Relaxed structures: Si4C3Ge

One point defect at a time was put into Si4C3Ge: Si vacancy (next to 4 C); Si-on-Ge antisite; F interstitial. The perfect cell has 32 atoms. Its lattice was held, and the atoms relaxed.

Si4C3Ge (P-4m2), relaxed in r2SCAN (our DFT code):
{"group": "P-4m2", "cell": {"a": 3.227, "c": 9.523}, "sites": [["C", "1b", 0.5, 0.5, 0], ["C", "2e", 0, 0, 0.2208], ["Ge", "1c", 0.5, 0.5, 0.5], ["Si", "2g", 0, 0.5, 0.3284], ["Si", "2g", 0, 0.5, 0.8893]]}

Si4C3Ge (P-4m2), relaxed in LDA (CP2K):
{"group": "P-4m2", "cell": {"a": 3.182, "c": 9.498}, "sites": [["C", "1b", 0.5, 0.5, 0], ["C", "2e", 0, 0, 0.2204], ["Ge", "1c", 0.5, 0.5, 0.5], ["Si", "2g", 0, 0.5, 0.3261], ["Si", "2g", 0, 0.5, 0.8897]]}

A neutral Si vacancy (next to 4 C) in Si4C3Ge (P-4m2), 32-atom cell, relaxed in r2SCAN (our DFT code):
{"group": "Imm2", "cell": {"a": 6.453, "b": 6.453, "c": 19.046}, "sites": [["C", "4c", 0.2211, 0.5, 0.1332], ["C", "4c", 0.2449, 0, 0.3622], ["C", "4c", 0.2478, 0.5, 0.358], ["C", "4c", 0.2496, 0, 0.1408], ["C", "4d", 0, 0.2488, 0.2497], ["C", "4d", 0, 0.2724, 0.7551], ["Ge", "4d", 0, 0.241, 0.9993], ["Ge", "4d", 0, 0.2537, 0.5007], ["Si", "2a", 0, 0, 0.196], ["Si", "2a", 0, 0, 0.4151], ["Si", "2a", 0, 0, 0.9086], ["Si", "2b", 0, 0.5, 0.1947], ["Si", "2b", 0, 0.5, 0.4116], ["Si", "2b", 0, 0.5, 0.6985], ["Si", "2b", 0, 0.5, 0.913], ["Si", "8e", 0.2461, 0.2507, 0.8024], ["Si", "8e", 0.2484, 0.2467, 0.5899]]}

A neutral Si-on-Ge antisite in Si4C3Ge (P-4m2), 32-atom cell, relaxed in r2SCAN (our DFT code):
{"group": "I-4m2", "cell": {"a": 6.453, "c": 19.046}, "sites": [["C", "2a", 0, 0, 0], ["C", "2b", 0, 0, 0.5], ["C", "4f", 0, 0.5, 0.5003], ["C", "16j", 0.2496, 0.2503, 0.3894], ["Ge", "2d", 0, 0.5, 0.75], ["Ge", "4e", 0, 0, 0.2503], ["Si", "2c", 0, 0.5, 0.25], ["Si", "8i", 0, 0.2493, 0.8358], ["Si", "8i", 0, 0.2495, 0.5556], ["Si", "8i", 0, 0.2502, 0.0553], ["Si", "8i", 0, 0.2546, 0.3347]]}

A neutral Si-on-Ge antisite in Si4C3Ge (P-4m2), 32-atom cell, relaxed in PBEsol (our DFT code):
{"group": "I-4m2", "cell": {"a": 6.415, "c": 19.183}, "sites": [["C", "2a", 0, 0, 0], ["C", "2b", 0, 0, 0.5], ["C", "4f", 0, 0.5, 0.5003], ["C", "16j", 0.2496, 0.2503, 0.3899], ["Ge", "2d", 0, 0.5, 0.75], ["Ge", "4e", 0, 0, 0.2501], ["Si", "2c", 0, 0.5, 0.25], ["Si", "8i", 0, 0.2496, 0.5552], ["Si", "8i", 0, 0.25, 0.8373], ["Si", "8i", 0, 0.2502, 0.0549], ["Si", "8i", 0, 0.2556, 0.3366]]}

A neutral F interstitial in Si4C3Ge (P-4m2), 32-atom cell, relaxed in r2SCAN (our DFT code):
33
Lattice="0 6.4534 0 -6.4534 0 0 3.2267 3.2267 9.5232" pbc="T T T"
C -4.941 1.602 0.045
C -1.721 4.828 0.008
C -1.72 1.602 0.067
Si -4.954 3.265 1.007
Si -4.954 6.392 1.007
Si -1.727 3.233 1.066
Si -1.727 6.424 1.066
C -3.374 3.282 2.042
C -0.096 3.266 2.049
C -3.374 6.375 2.042
C -0.096 6.39 2.049
Si -3.62 1.602 2.9
Si 0.359 1.602 2.872
Si -3.387 4.828 3.117
Si -0.14 4.828 3.117
F -1.903 1.602 3.318
Ge -1.784 4.828 4.793
Ge 1.443 4.828 4.801
Ge -0.253 8.055 5.085
Ge -3.7 8.055 5.18
Si -1.711 3.109 6.394
Si 1.51 3.182 6.448
Si -1.711 6.548 6.394
Si 1.51 6.475 6.448
C -0.103 3.242 7.516
C -3.323 3.253 7.522
C -3.323 6.404 7.522
C -0.103 6.414 7.516
Si -3.345 8.055 8.507
Si -0.097 8.055 8.511
Si -3.32 4.828 8.563
Si -0.101 4.828 8.558
C -1.725 8.055 9.473

A neutral F interstitial in Si4C3Ge (P-4m2), 32-atom cell, relaxed in PBEsol (our DFT code):
33
Lattice="0 6.4154 0 -6.4154 0 0 3.2077 3.2077 9.5915" pbc="T T T"
C -4.94 1.592 0.047
C -1.724 4.8 0.004
C -1.731 1.592 0.063
Si -4.934 3.246 1.003
Si -4.934 6.355 1.003
Si -1.722 3.215 1.058
Si -1.722 6.385 1.058
C -3.352 3.26 2.045
C -3.352 6.34 2.045
C -0.097 3.248 2.059
C -0.097 6.352 2.059
Si -3.588 1.592 2.911
Si 0.321 1.592 2.899
Si -3.336 4.8 3.111
Si -0.128 4.8 3.116
F -1.82 1.592 3.328
Ge -1.74 4.8 4.879
Ge 1.47 4.8 4.856
Ge -0.061 8.008 5.149
Ge -3.52 8.008 5.203
Si -1.737 3.03 6.47
Si 1.461 3.126 6.504
Si 1.461 6.474 6.504
Si -1.737 6.57 6.47
C -3.342 3.23 7.574
C -0.134 3.224 7.578
C -3.342 6.37 7.574
C -0.134 6.376 7.578
Si -3.333 4.8 8.616
Si -0.131 4.8 8.618
Si -3.345 8.008 8.564
Si -0.116 8.008 8.572
C -1.732 8.008 9.539

A neutral F interstitial in Si4C3Ge (P-4m2), 32-atom cell, relaxed in LDA (CP2K):
33
Lattice="0 6.3634 0 -6.3634 0 0 3.1817 3.1817 9.4978" pbc="T T T"
C -4.896 1.579 0.045
C -1.71 4.761 0.007
C -1.714 1.579 0.064
Si -4.894 3.219 0.996
Si -4.894 6.303 0.996
Si -1.709 3.188 1.056
Si -1.709 6.334 1.056
C -3.328 3.233 2.033
C -0.096 3.222 2.043
C -3.328 6.289 2.033
C -0.096 6.3 2.043
Si -3.575 1.579 2.889
Si 0.306 1.579 2.878
Si -3.321 4.761 3.097
Si -0.123 4.761 3.097
F -1.8 1.579 3.301
Ge -1.728 4.761 4.805
Ge 1.452 4.761 4.805
Ge -3.492 7.943 5.147
Ge -0.085 7.943 5.099
Si -1.718 3.038 6.396
Si 1.457 3.105 6.429
Si 1.457 6.417 6.429
Si -1.718 6.484 6.396
C -3.309 3.204 7.498
C -0.127 3.199 7.499
C -3.309 6.319 7.498
C -0.127 6.323 7.499
Si -3.303 4.761 8.531
Si -0.125 4.761 8.532
Si -3.316 7.943 8.482
Si -0.113 7.943 8.487
C -1.715 7.943 9.447
